Relaxed structures: Al2Ga2SbAs3

Biaxial strain was applied to Al2Ga2SbAs3 in the (001) plane. Positive strain is tensile. Indices refer to the conventional cell of the ordered crystal (Pmm2). On the tetragonal axes of the simpler crystal in which Sb and As aren't told apart, (001) is of the type {001}. The atoms and the rest of the lattice relaxed, so that the only stress is the imposed one.

Al2Ga2SbAs3 (Pmm2), relaxed in r2SCAN-L (VASP):
{"group": "Pmm2", "cell": {"a": 4.106, "b": 4.108, "c": 11.567}, "sites": [["Al", "1a", 0, 0, 0.2646], ["Al", "1a", 0, 0, 0.7453], ["As", "1b", 0, 0.5, 0.6269], ["As", "1c", 0.5, 0, 0.3844], ["As", "1c", 0.5, 0, 0.8637], ["Ga", "1d", 0.5, 0.5, 0.5063], ["Ga", "1d", 0.5, 0.5, 0.9847], ["Sb", "1b", 0, 0.5, 0.124]]}

Al2Ga2SbAs3 (Pmm2), -0.75% biaxial strain in the (001) plane, relaxed in HSE06 (our DFT code):
{"group": "Pmm2", "cell": {"a": 4.076, "b": 4.076, "c": 11.659}, "sites": [["Al", "1a", 0, 0, 0.2545], ["Al", "1a", 0, 0, 0.7359], ["As", "1b", 0, 0.5, 0.1349], ["As", "1b", 0, 0.5, 0.616], ["As", "1c", 0.5, 0, 0.3741], ["Ga", "1d", 0.5, 0.5, 0.0141], ["Ga", "1d", 0.5, 0.5, 0.4948], ["Sb", "1c", 0.5, 0, 0.8758]]}

Al2Ga2SbAs3 (Pmm2), -0.75% biaxial strain in the (001) plane, relaxed in PBEsol (our DFT code):
{"group": "Pmm2", "cell": {"a": 4.065, "b": 4.068, "c": 11.618}, "sites": [["Al", "1a", 0, 0, 0.2545], ["Al", "1a", 0, 0, 0.7356], ["As", "1b", 0, 0.5, 0.1348], ["As", "1b", 0, 0.5, 0.6155], ["As", "1c", 0.5, 0, 0.3744], ["Ga", "1d", 0.5, 0.5, 0.0143], ["Ga", "1d", 0.5, 0.5, 0.4947], ["Sb", "1c", 0.5, 0, 0.8763]]}

Al2Ga2SbAs3 (Pmm2), -0.75% biaxial strain in the (001) plane, relaxed in r2SCAN (our DFT code):
{"group": "Pmm2", "cell": {"a": 4.071, "b": 4.072, "c": 11.642}, "sites": [["Al", "1a", 0, 0, 0.2546], ["Al", "1a", 0, 0, 0.7355], ["As", "1b", 0, 0.5, 0.1351], ["As", "1b", 0, 0.5, 0.6156], ["As", "1c", 0.5, 0, 0.3742], ["Ga", "1d", 0.5, 0.5, 0.0143], ["Ga", "1d", 0.5, 0.5, 0.4946], ["Sb", "1c", 0.5, 0, 0.8761]]}

Al2Ga2SbAs3 (Pmm2), -0.75% biaxial strain in the (001) plane, relaxed in LDA (GPAW):
{"group": "Pmm2", "cell": {"a": 4.038, "b": 4.038, "c": 11.534}, "sites": [["Al", "1a", 0, 0, 0.2543], ["Al", "1a", 0, 0, 0.7362], ["As", "1b", 0, 0.5, 0.1347], ["As", "1b", 0, 0.5, 0.6161], ["As", "1c", 0.5, 0, 0.374], ["Ga", "1d", 0.5, 0.5, 0.0136], ["Ga", "1d", 0.5, 0.5, 0.4949], ["Sb", "1c", 0.5, 0, 0.8762]]}

Al2Ga2SbAs3 (Pmm2), -0.75% biaxial strain in the (001) plane, relaxed in r2SCAN-L (VASP):
{"group": "Pmm2", "cell": {"a": 4.076, "b": 4.077, "c": 11.653}, "sites": [["Al", "1a", 0, 0, 0.2646], ["Al", "1a", 0, 0, 0.7454], ["As", "1b", 0, 0.5, 0.6264], ["As", "1c", 0.5, 0, 0.3841], ["As", "1c", 0.5, 0, 0.8643], ["Ga", "1d", 0.5, 0.5, 0.5055], ["Ga", "1d", 0.5, 0.5, 0.9855], ["Sb", "1b", 0, 0.5, 0.1244]]}

Al2Ga2SbAs3 (Pmm2), +0.75% biaxial strain in the (001) plane, relaxed in HSE06 (our DFT code):
{"group": "Pmm2", "cell": {"a": 4.137, "b": 4.138, "c": 11.501}, "sites": [["Al", "1a", 0, 0, 0.2546], ["Al", "1a", 0, 0, 0.7357], ["As", "1b", 0, 0.5, 0.1353], ["As", "1b", 0, 0.5, 0.6159], ["As", "1c", 0.5, 0, 0.3739], ["Ga", "1d", 0.5, 0.5, 0.0142], ["Ga", "1d", 0.5, 0.5, 0.4946], ["Sb", "1c", 0.5, 0, 0.8757]]}

Al2Ga2SbAs3 (Pmm2), +0.75% biaxial strain in the (001) plane, relaxed in PBEsol (our DFT code):
{"group": "Pmm2", "cell": {"a": 4.127, "b": 4.129, "c": 11.45}, "sites": [["Al", "1a", 0, 0, 0.2546], ["Al", "1a", 0, 0, 0.7354], ["As", "1b", 0, 0.5, 0.1353], ["As", "1b", 0, 0.5, 0.6154], ["As", "1c", 0.5, 0, 0.3742], ["Ga", "1d", 0.5, 0.5, 0.0145], ["Ga", "1d", 0.5, 0.5, 0.4945], ["Sb", "1c", 0.5, 0, 0.8762]]}

Al2Ga2SbAs3 (Pmm2), +0.75% biaxial strain in the (001) plane, relaxed in r2SCAN (our DFT code):
{"group": "Pmm2", "cell": {"a": 4.133, "b": 4.134, "c": 11.484}, "sites": [["Al", "1a", 0, 0, 0.2547], ["Al", "1a", 0, 0, 0.7354], ["As", "1b", 0, 0.5, 0.1355], ["As", "1b", 0, 0.5, 0.6156], ["As", "1c", 0.5, 0, 0.374], ["Ga", "1d", 0.5, 0.5, 0.0145], ["Ga", "1d", 0.5, 0.5, 0.4945], ["Sb", "1c", 0.5, 0, 0.876]]}

Al2Ga2SbAs3 (Pmm2), +0.75% biaxial strain in the (001) plane, relaxed in LDA (GPAW):
{"group": "Pmm2", "cell": {"a": 4.099, "b": 4.1, "c": 11.363}, "sites": [["Al", "1a", 0, 0, 0.2544], ["Al", "1a", 0, 0, 0.736], ["As", "1b", 0, 0.5, 0.1352], ["As", "1b", 0, 0.5, 0.616], ["As", "1c", 0.5, 0, 0.3738], ["Ga", "1d", 0.5, 0.5, 0.0138], ["Ga", "1d", 0.5, 0.5, 0.4947], ["Sb", "1c", 0.5, 0, 0.8762]]}

Al2Ga2SbAs3 (Pmm2), +0.75% biaxial strain in the (001) plane, relaxed in r2SCAN-L (VASP):
{"group": "Pmm2", "cell": {"a": 4.137, "b": 4.139, "c": 11.483}, "sites": [["Al", "1a", 0, 0, 0.2645], ["Al", "1a", 0, 0, 0.7453], ["As", "1b", 0, 0.5, 0.6271], ["As", "1c", 0.5, 0, 0.3845], ["As", "1c", 0.5, 0, 0.8634], ["Ga", "1d", 0.5, 0.5, 0.5067], ["Ga", "1d", 0.5, 0.5, 0.9845], ["Sb", "1b", 0, 0.5, 0.1239]]}

Al2Ga2SbAs3 (Pmm2), +1.5% biaxial strain in the (001) plane, relaxed in HSE06 (our DFT code):
{"group": "Pmm2", "cell": {"a": 4.168, "b": 4.169, "c": 11.42}, "sites": [["Al", "1a", 0, 0, 0.2546], ["Al", "1a", 0, 0, 0.7356], ["As", "1b", 0, 0.5, 0.1356], ["As", "1b", 0, 0.5, 0.6159], ["As", "1c", 0.5, 0, 0.3738], ["Ga", "1d", 0.5, 0.5, 0.0143], ["Ga", "1d", 0.5, 0.5, 0.4946], ["Sb", "1c", 0.5, 0, 0.8757]]}

Al2Ga2SbAs3 (Pmm2), +1.5% biaxial strain in the (001) plane, relaxed in PBEsol (our DFT code):
{"group": "Pmm2", "cell": {"a": 4.157, "b": 4.16, "c": 11.364}, "sites": [["Al", "1a", 0, 0, 0.2547], ["Al", "1a", 0, 0, 0.7353], ["As", "1b", 0, 0.5, 0.1355], ["As", "1b", 0, 0.5, 0.6154], ["As", "1c", 0.5, 0, 0.374], ["Ga", "1d", 0.5, 0.5, 0.0146], ["Ga", "1d", 0.5, 0.5, 0.4944], ["Sb", "1c", 0.5, 0, 0.8761]]}

Al2Ga2SbAs3 (Pmm2), +1.5% biaxial strain in the (001) plane, relaxed in r2SCAN (our DFT code):
{"group": "Pmm2", "cell": {"a": 4.163, "b": 4.165, "c": 11.403}, "sites": [["Al", "1a", 0, 0, 0.2547], ["Al", "1a", 0, 0, 0.7353], ["As", "1b", 0, 0.5, 0.1358], ["As", "1b", 0, 0.5, 0.6155], ["As", "1c", 0.5, 0, 0.3738], ["Ga", "1d", 0.5, 0.5, 0.0145], ["Ga", "1d", 0.5, 0.5, 0.4944], ["Sb", "1c", 0.5, 0, 0.8759]]}

Al2Ga2SbAs3 (Pmm2), +1.5% biaxial strain in the (001) plane, relaxed in LDA (GPAW):
{"group": "Pmm2", "cell": {"a": 4.13, "b": 4.13, "c": 11.275}, "sites": [["Al", "1a", 0, 0, 0.2545], ["Al", "1a", 0, 0, 0.7358], ["As", "1b", 0, 0.5, 0.1355], ["As", "1b", 0, 0.5, 0.616], ["As", "1c", 0.5, 0, 0.3736], ["Ga", "1d", 0.5, 0.5, 0.0139], ["Ga", "1d", 0.5, 0.5, 0.4946], ["Sb", "1c", 0.5, 0, 0.8761]]}

Al2Ga2SbAs3 (Pmm2), +1.5% biaxial strain in the (001) plane, relaxed in r2SCAN-L (VASP):
{"group": "Pmm2", "cell": {"a": 4.168, "b": 4.169, "c": 11.399}, "sites": [["Al", "1a", 0, 0, 0.2644], ["Al", "1a", 0, 0, 0.7453], ["As", "1b", 0, 0.5, 0.6274], ["As", "1c", 0.5, 0, 0.3845], ["As", "1c", 0.5, 0, 0.8632], ["Ga", "1d", 0.5, 0.5, 0.507], ["Ga", "1d", 0.5, 0.5, 0.9844], ["Sb", "1b", 0, 0.5, 0.1239]]}

Al2Ga2SbAs3 (Pmm2), +1.5% biaxial strain in the (001) plane, other dimensions held, relaxed in HSE06 (our DFT code):
{"group": "Pmm2", "cell": {"a": 4.168, "b": 4.169, "c": 11.58}, "sites": [["Al", "1a", 0, 0, 0.2545], ["Al", "1a", 0, 0, 0.7359], ["As", "1b", 0, 0.5, 0.1353], ["As", "1b", 0, 0.5, 0.616], ["As", "1c", 0.5, 0, 0.3739], ["Ga", "1d", 0.5, 0.5, 0.014], ["Ga", "1d", 0.5, 0.5, 0.4947], ["Sb", "1c", 0.5, 0, 0.8757]]}

Al2Ga2SbAs3 (Pmm2), +1.5% biaxial strain in the (001) plane, other dimensions held, relaxed in PBEsol (our DFT code):
{"group": "Pmm2", "cell": {"a": 4.157, "b": 4.16, "c": 11.534}, "sites": [["Al", "1a", 0, 0, 0.2546], ["Al", "1a", 0, 0, 0.7356], ["As", "1b", 0, 0.5, 0.1352], ["As", "1b", 0, 0.5, 0.6155], ["As", "1c", 0.5, 0, 0.3741], ["Ga", "1d", 0.5, 0.5, 0.0143], ["Ga", "1d", 0.5, 0.5, 0.4946], ["Sb", "1c", 0.5, 0, 0.8761]]}

Al2Ga2SbAs3 (Pmm2), +1.5% biaxial strain in the (001) plane, other dimensions held, relaxed in r2SCAN (our DFT code):
{"group": "Pmm2", "cell": {"a": 4.163, "b": 4.165, "c": 11.563}, "sites": [["Al", "1a", 0, 0, 0.2546], ["Al", "1a", 0, 0, 0.7356], ["As", "1b", 0, 0.5, 0.1355], ["As", "1b", 0, 0.5, 0.6157], ["As", "1c", 0.5, 0, 0.3739], ["Ga", "1d", 0.5, 0.5, 0.0143], ["Ga", "1d", 0.5, 0.5, 0.4945], ["Sb", "1c", 0.5, 0, 0.8759]]}

Al2Ga2SbAs3 (Pmm2), +1.5% biaxial strain in the (001) plane, other dimensions held, relaxed in LDA (GPAW):
{"group": "Pmm2", "cell": {"a": 4.13, "b": 4.13, "c": 11.45}, "sites": [["Al", "1a", 0, 0, 0.2544], ["Al", "1a", 0, 0, 0.7361], ["As", "1b", 0, 0.5, 0.1351], ["As", "1b", 0, 0.5, 0.6161], ["As", "1c", 0.5, 0, 0.3738], ["Ga", "1d", 0.5, 0.5, 0.0136], ["Ga", "1d", 0.5, 0.5, 0.4947], ["Sb", "1c", 0.5, 0, 0.8761]]}

Al2Ga2SbAs3 (Pmm2), +1.5% biaxial strain in the (001) plane, other dimensions held, relaxed in r2SCAN-L (VASP):
{"group": "Pmm2", "cell": {"a": 4.168, "b": 4.169, "c": 11.566}, "sites": [["Al", "1a", 0, 0, 0.2644], ["Al", "1a", 0, 0, 0.7453], ["As", "1b", 0, 0.5, 0.6272], ["As", "1c", 0.5, 0, 0.3844], ["As", "1c", 0.5, 0, 0.8634], ["Ga", "1d", 0.5, 0.5, 0.5067], ["Ga", "1d", 0.5, 0.5, 0.9846], ["Sb", "1b", 0, 0.5, 0.124]]}
